Relaxed structures: CoAl

In CoAl, a fraction x of the Co atoms was replaced by Cu. Every composition used one cell of 12 atoms with 6 of these sites, and the atoms and the lattice relaxed.

Co2CuAl3 (C2/m), spin-polarized, relaxed in PBEsol:
{"group": "C2/m", "cell": {"a": 8.134, "b": 5.689, "c": 6.461, "beta": 109.2}, "sites": [["Al", "4f", 0.25, 0.25, 0.5], ["Al", "8j", 0.0818, 0.2466, 0.8273], ["Co", "2c", 0, 0, 0.5], ["Co", "2d", 0, 0.5, 0.5], ["Co", "4i", 0.1657, 0, 0.1678], ["Cu", "4i", 0.1678, 0.5, 0.1622]]}

Co2CuAl3 (C2/m), spin-polarized, relaxed in r2SCAN (doubtful):
{"group": "C2/m", "cell": {"a": 8.179, "b": 5.716, "c": 6.418, "beta": 106.99}, "sites": [["Al", "4f", 0.25, 0.25, 0.5], ["Al", "8j", 0.0769, 0.2464, 0.8244], ["Co", "2c", 0, 0, 0.5], ["Co", "2d", 0, 0.5, 0.5], ["Co", "4i", 0.1695, 0, 0.1623], ["Cu", "4i", 0.1715, 0.5, 0.1639]]}

CoCu2Al3 (C2/m), relaxed in r2SCAN:
{"group": "C2/m", "cell": {"a": 8.221, "b": 5.819, "c": 6.48, "beta": 107.85}, "sites": [["Al", "4e", 0.25, 0.25, 0], ["Al", "8j", 0.0855, 0.2547, 0.3402], ["Co", "4i", 0.166, 0.5, 0.671], ["Cu", "2a", 0, 0, 0], ["Cu", "2b", 0, 0.5, 0], ["Cu", "4i", 0.1662, 0, 0.6647]]}

CoCu2Al3 (C2/m), relaxed in HSEsol:
{"group": "C2/m", "cell": {"a": 8.169, "b": 5.804, "c": 6.436, "beta": 107.72}, "sites": [["Al", "4e", 0.25, 0.25, 0], ["Al", "8j", 0.0861, 0.2565, 0.3417], ["Co", "4i", 0.1652, 0.5, 0.6706], ["Cu", "2a", 0, 0, 0], ["Cu", "2b", 0, 0.5, 0], ["Cu", "4i", 0.1652, 0, 0.6641]]}

CoCu2Al3 (C2/m), relaxed in HSE06:
{"group": "C2/m", "cell": {"a": 8.231, "b": 5.854, "c": 6.486, "beta": 107.72}, "sites": [["Al", "4e", 0.25, 0.25, 0], ["Al", "8j", 0.0865, 0.2569, 0.3421], ["Co", "4i", 0.1651, 0.5, 0.671], ["Cu", "2a", 0, 0, 0], ["Cu", "2b", 0, 0.5, 0], ["Cu", "4i", 0.1645, 0, 0.6641]]}

CoCu5Al6 (C2/m), relaxed in r2SCAN:
{"group": "C2/m", "cell": {"a": 8.267, "b": 5.888, "c": 6.514, "beta": 107.92}, "sites": [["Al", "4f", 0.25, 0.25, 0.5], ["Al", "8j", 0.0799, 0.2534, 0.8258], ["Co", "2d", 0, 0.5, 0.5], ["Cu", "2c", 0, 0, 0.5], ["Cu", "4i", 0.1673, 0.5, 0.1657], ["Cu", "4i", 0.168, 0, 0.1622]]}

CuAl (P2/m), relaxed in PBEsol:
{"group": "P2/m", "cell": {"a": 2.732, "b": 3.104, "c": 3.07, "beta": 90.09}, "sites": [["Al", "1h", 0.5, 0.5, 0.5], ["Cu", "1a", 0, 0, 0]]}

CuAl (P2/m), relaxed in HSEsol:
{"group": "P2/m", "cell": {"a": 2.727, "b": 3.101, "c": 3.092, "beta": 90.09}, "sites": [["Al", "1h", 0.5, 0.5, 0.5], ["Cu", "1a", 0, 0, 0]]}
